Computed properties of In6Al5GaP10As2 (P1)

This crystal was built from In3Ga3P5As (Cm; itself made from InP by substitution) by replacing 83.3% of the Ga by Al in an ordered pattern.

Structure relaxed by PBE in the program VASP. Also run on that structure: the hybrid HSE06@PBE (GPAW).

Computing times, on virtual CPUs of a shared server
Method | k-points | One run
PBE (VASP) | 3×3×2 | not given
SCAN (VASP) | 3×3×2 | not given
HSE06@PBE (GPAW) | 2×2×1 | 88 s on 6 CPUs
One run is the wall time to compute the 24-atom cell from scratch, at fixed geometry with those k-points, plus any analysis of its bands, orbitals and charges, which differs between methods.

The formation energy's elemental references include orthorhombic P.

The crystal is triclinic (P1). Its primitive cell in fractional coordinates:
a, b, c = 7.055, 8.135, 10.782 Å; α, β, γ = 100.87°, 83.82°, 73.25°
P 0.6324 0.9392 0.389
P 0.6344 0.4385 0.3888
P 0.1099 0.1945 0.8873
P 0.1099 0.6943 0.8872
P 0.6205 0.2684 0.6933
P 0.6202 0.7683 0.6933
P 0.1457 0.8448 0.525
P 0.1456 0.3445 0.524
P 0.1028 0.0284 0.2139
P 0.1033 0.5269 0.214
Al 0.0073 0.9993 0.0051
Al 0.0074 0.4996 0.0053
Al 0.5059 0.2477 0.4955
Al 0.5062 0.7469 0.4952
Al 0.9949 0.3345 0.3333
Ga 0.9941 0.8347 0.3334
As 0.6393 0.6006 0.0408
As 0.6394 0.1004 0.0406
In 0.0063 0.1638 0.6611
In 0.0062 0.6634 0.661
In 0.4903 0.9225 0.1796
In 0.4909 0.4222 0.1796
In 0.4936 0.0834 0.8268
In 0.4936 0.5834 0.827

Property | PBE | HSE06@PBE
Band gap (eV) | 1.07 | 1.82
Formation energy (eV/atom) | −0.384 | n/a
Volume per atom (Å³) | 23.88 | n/a

In PBE the gap is direct in this ordered cell; the valence edge is mainly P p and As p. The tight-binding model GFN1-xTB has no result, as it failed a test of convergence.

At 0 K, the machine-learned potential PET-OMAD-S finds no imaginary vibration in a supercell of 48 atoms.